Relaxed structures: HfTi3C4

In HfTi3C4, every Ti atom was replaced by V, Zr or Ta. Each began in the structure of HfTi3C4, and the atoms and the lattice relaxed within its symmetry.

HfTi3C4 (C2/m), relaxed in PBE (VASP):
{"group": "C2/m", "cell": {"a": 10.356, "b": 3.131, "c": 5.417, "beta": 99.98}, "sites": [["C", "4i", 0.1271, 0.5, 0.8829], ["C", "4i", 0.1296, 0, 0.3688], ["Hf", "2d", 0, 0.5, 0.5], ["Ti", "2a", 0, 0, 0], ["Ti", "4i", 0.2497, 0.5, 0.2463]]}

HfV3C4 (C2/m), relaxed in PBE (VASP):
{"group": "C2/m", "cell": {"a": 10.023, "b": 3.031, "c": 5.289, "beta": 99.93}, "sites": [["C", "4i", 0.1282, 0.5, 0.8893], ["C", "4i", 0.1338, 0, 0.3625], ["Hf", "2d", 0, 0.5, 0.5], ["V", "2a", 0, 0, 0], ["V", "4i", 0.2485, 0.5, 0.2385]]}

HfZr3C4 (C2/m), relaxed in r2SCAN (VASP):
{"group": "C2/m", "cell": {"a": 11.006, "b": 3.319, "c": 5.748, "beta": 100.02}, "sites": [["C", "4i", 0.1234, 0, 0.3767], ["C", "4i", 0.1244, 0.5, 0.8725], ["Hf", "2d", 0, 0.5, 0.5], ["Zr", "2a", 0, 0, 0], ["Zr", "4i", 0.2497, 0.5, 0.2504]]}

HfTa3C4 (C2/m), relaxed in PBE (VASP):
{"group": "C2/m", "cell": {"a": 10.594, "b": 3.191, "c": 5.529, "beta": 100.05}, "sites": [["C", "4i", 0.1261, 0.5, 0.8799], ["C", "4i", 0.1278, 0, 0.3713], ["Hf", "2d", 0, 0.5, 0.5], ["Ta", "2a", 0, 0, 0], ["Ta", "4i", 0.2489, 0, 0.7507]]}

HfV3C4 (C2/m), held on the lattice of HfTi3C4, relaxed in r2SCAN (VASP):
{"group": "C2/m", "cell": {"a": 10.347, "b": 3.126, "c": 5.412, "beta": 100.0}, "sites": [["C", "4i", 0.129, 0.5, 0.8893], ["C", "4i", 0.131, 0, 0.3589], ["Hf", "2d", 0, 0.5, 0.5], ["V", "2a", 0, 0, 0], ["V", "4i", 0.2435, 0.5, 0.2328]]}

HfV3C4 (C2/m), held on the lattice of HfTi3C4, relaxed in PBE (VASP):
{"group": "C2/m", "cell": {"a": 10.356, "b": 3.131, "c": 5.417, "beta": 99.98}, "sites": [["C", "4i", 0.1288, 0.5, 0.8894], ["C", "4i", 0.1318, 0, 0.36], ["Hf", "2d", 0, 0.5, 0.5], ["V", "2a", 0, 0, 0], ["V", "4i", 0.2448, 0.5, 0.2343]]}
